Relaxed structures: Ta3NbCo8Ga4

In Ta3NbCo8Ga4, the spins of the Co atoms were started parallel, alternating in sign from one plane of Co to the next, or absent. The atoms, the lattice and the sizes of the moments relaxed in each state.

Ta3NbCo8Ga4 (Pm-3m), spins ferromagnetic, relaxed in PBEsol (VASP):
{"group": "Pm-3m", "cell": {"a": 5.877}, "sites": [["Co", "8g", 0.2505, 0.2505, 0.2505], ["Ga", "1b", 0.5, 0.5, 0.5], ["Ga", "3d", 0, 0, 0.5], ["Nb", "1a", 0, 0, 0], ["Ta", "3c", 0, 0.5, 0.5]]}

Ta3NbCo8Ga4 (started in Pm-3m), spins alternating (001) planes, relaxed in PBEsol (VASP):
{"group": "P4/mmm", "cell": {"a": 5.463, "c": 6.719}, "sites": [["Co", "8r", 0.25, 0.25, 0.2507], ["Ga", "1b", 0, 0, 0.5], ["Ga", "1d", 0.5, 0.5, 0.5], ["Ga", "2f", 0, 0.5, 0], ["Nb", "1a", 0, 0, 0], ["Ta", "1c", 0.5, 0.5, 0], ["Ta", "2e", 0, 0.5, 0.5]]}

Ta3NbCo8Ga4 (started in Pm-3m), spins alternating (110) planes, relaxed in PBEsol (VASP):
{"group": "P4/mmm", "cell": {"a": 5.93, "c": 5.738}, "sites": [["Co", "8r", 0.2503, 0.2503, 0.2502], ["Ga", "1b", 0, 0, 0.5], ["Ga", "1d", 0.5, 0.5, 0.5], ["Ga", "2f", 0, 0.5, 0], ["Nb", "1a", 0, 0, 0], ["Ta", "1c", 0.5, 0.5, 0], ["Ta", "2e", 0, 0.5, 0.5]]}

Ta3NbCo8Ga4 (Pm-3m), spins alternating (111) planes, relaxed in PBEsol (VASP):
{"group": "Pm-3m", "cell": {"a": 5.859}, "sites": [["Co", "8g", 0.2502, 0.2502, 0.2502], ["Ga", "1b", 0.5, 0.5, 0.5], ["Ga", "3d", 0, 0, 0.5], ["Nb", "1a", 0, 0, 0], ["Ta", "3c", 0, 0.5, 0.5]]}

Ta3NbCo8Ga4 (Pm-3m), no spin, relaxed in PBEsol (VASP):
{"group": "Pm-3m", "cell": {"a": 5.859}, "sites": [["Co", "8g", 0.2502, 0.2502, 0.2502], ["Ga", "1b", 0.5, 0.5, 0.5], ["Ga", "3d", 0, 0, 0.5], ["Nb", "1a", 0, 0, 0], ["Ta", "3c", 0, 0.5, 0.5]]}
